Relaxed structures: Ni8Ga2Sb

Films of Ni8Ga2Sb with (001) faces were cut to different thicknesses. Each has the bulk's composition, and bare surfaces. Indices refer to the conventional cell of the ordered crystal (C2/m). The in-plane lattice was held at the bulk's, and all atoms relaxed.

Ni8Ga2Sb (C2/m), relaxed in PBEsol:
{"group": "C2/m", "cell": {"a": 12.82, "b": 3.666, "c": 5.687, "beta": 106.44}, "sites": [["Ga", "4i", 0.2189, 0.5, 0.655], ["Ni", "4i", 0.0414, 0.5, 0.7198], ["Ni", "4i", 0.0931, 0, 0.4669], ["Ni", "4i", 0.1472, 0.5, 0.2045], ["Ni", "4i", 0.1817, 0, 0.9174], ["Sb", "2a", 0, 0, 0]]}

The (001) surface of Ni8Ga2Sb (C2/m), 5.5 Å film, relaxed in r2SCAN:
11
Lattice="3.6801 0 0 -1.8401 6.4268 0 0 0 18.0933" pbc="T T F"
Ni 1.84 4.126 6.721
Ga 1.84 1.748 7.19
Ni 0 5.737 7.547
Ni 0 3.177 7.973
Ni 0 0.844 8.474
Sb 1.84 4.82 9.047
Ni 1.84 2.37 9.619
Ni 1.84 0.037 10.12
Ni 0 3.904 10.546
Ga 0 1.466 10.903
Ni 1.84 5.514 11.372

The (001) surface of Ni8Ga2Sb (C2/m), 5.5 Å film, relaxed in PBEsol:
11
Lattice="3.6665 0 0 -1.8333 6.4101 0 0 0 18.0933" pbc="T T F"
Ni 1.833 4.133 6.721
Ga 1.833 1.755 7.188
Ni 0 5.726 7.543
Ni 0 3.179 7.984
Ni 0 0.844 8.476
Sb 1.833 4.808 9.047
Ni 1.833 2.362 9.617
Ni 1.833 0.026 10.11
Ni 0 3.89 10.55
Ga 0 1.451 10.906
Ni 1.833 5.483 11.372

The (001) surface of Ni8Ga2Sb (C2/m), 10.9 Å film, relaxed in r2SCAN:
22
Lattice="3.6801 0 0 -1.8401 6.4268 0 0 0 23.5465" pbc="T T F"
Ni 1.84 4.098 6.724
Ga 1.84 1.718 7.155
Ni 0 5.729 7.546
Ni 0 3.179 7.986
Ni 0 0.838 8.525
Sb 1.84 4.815 9.056
Ni 1.84 2.323 9.532
Ni 0 6.379 10.174
Ni 0 3.817 10.574
Ga 0 1.432 10.909
Ni 1.84 5.271 11.579
Ni 1.84 2.763 11.967
Ga 1.84 0.176 12.637
Ni 0 4.218 12.972
Ni 0 1.655 13.372
Ni 1.84 5.712 14.015
Sb 1.84 3.219 14.491
Ni 1.84 0.77 15.022
Ni 0 4.855 15.561
Ni 0 2.305 16.001
Ga 1.84 6.316 16.391
Ni 1.84 3.936 16.823

The (001) surface of Ni8Ga2Sb (C2/m), 10.9 Å film, relaxed in PBEsol:
22
Lattice="3.6665 0 0 -1.8333 6.4101 0 0 0 23.5465" pbc="T T F"
Ni 1.833 4.129 6.733
Ga 1.833 1.741 7.152
Ni 0 5.734 7.55
Ni 0 3.194 7.996
Ni 0 0.85 8.527
Sb 1.833 4.817 9.068
Ni 1.833 2.326 9.53
Ni 0 6.37 10.173
Ni 0 3.813 10.576
Ga 0 1.432 10.908
Ni 1.833 5.257 11.583
Ni 1.833 2.757 11.963
Ga 1.833 0.172 12.638
Ni 0 4.2 12.97
Ni 0 1.644 13.373
Ni 1.833 5.687 14.016
Sb 1.833 3.197 14.479
Ni 1.833 0.754 15.02
Ni 0 4.819 15.551
Ni 0 2.28 15.996
Ga 1.833 6.273 16.395
Ni 1.833 3.885 16.813

The (001) surface of Ni8Ga2Sb (C2/m), 16.4 Å film, relaxed in r2SCAN:
33
Lattice="3.6801 0 0 -1.8401 6.4268 0 0 0 28.9997" pbc="T T F"
Ni 1.84 4.125 6.729
Ga 1.84 1.747 7.149
Ni 0 5.758 7.543
Ni 0 3.208 7.988
Ni 0 0.867 8.513
Sb 1.84 4.846 9.057
Ni 1.84 2.352 9.525
Ni 0 6.411 10.156
Ni 0 3.841 10.571
Ga 0 1.454 10.903
Ni 1.84 5.293 11.583
Ni 1.84 2.782 11.957
Ga 1.84 0.163 12.617
Ni 0 4.208 12.969
Ni 0 1.66 13.364
Ni 1.84 5.685 14.048
Sb 1.84 3.214 14.5
Ni 1.84 0.743 14.951
Ni 0 4.768 15.636
Ni 0 2.22 16.03
Ga 1.84 6.265 16.382
Ni 1.84 3.646 17.042
Ni 1.84 1.135 17.417
Ga 0 4.974 18.096
Ni 0 2.587 18.429
Ni 0 0.017 18.844
Ni 1.84 4.076 19.475
Sb 1.84 1.582 19.943
Ni 0 5.561 20.486
Ni 0 3.22 21.011
Ni 0 0.67 21.457
Ga 1.84 4.681 21.85
Ni 1.84 2.303 22.271

The (001) surface of Ni8Ga2Sb (C2/m), 16.4 Å film, relaxed in PBEsol:
33
Lattice="3.6665 0 0 -1.8333 6.4101 0 0 0 28.9997" pbc="T T F"
Ni 1.833 4.154 6.744
Ga 1.833 1.77 7.154
Ni 0 5.762 7.552
Ni 0 3.223 8.005
Ni 0 0.879 8.522
Sb 1.833 4.848 9.074
Ni 1.833 2.357 9.531
Ni 0 6.403 10.159
Ni 0 3.842 10.58
Ga 0 1.458 10.908
Ni 1.833 5.283 11.591
Ni 1.833 2.783 11.963
Ga 1.833 0.169 12.62
Ni 0 4.2 12.974
Ni 0 1.659 13.369
Ni 1.833 5.671 14.05
Sb 1.833 3.206 14.5
Ni 1.833 0.74 14.95
Ni 0 4.752 15.631
Ni 0 2.211 16.026
Ga 1.833 6.243 16.379
Ni 1.833 3.629 17.037
Ni 1.833 1.129 17.408
Ga 0 4.953 18.092
Ni 0 2.57 18.42
Ni 0 0.009 18.84
Ni 1.833 4.054 19.468
Sb 1.833 1.564 19.926
Ni 0 5.532 20.478
Ni 0 3.189 20.995
Ni 0 0.65 21.448
Ga 1.833 4.642 21.845
Ni 1.833 2.257 22.256
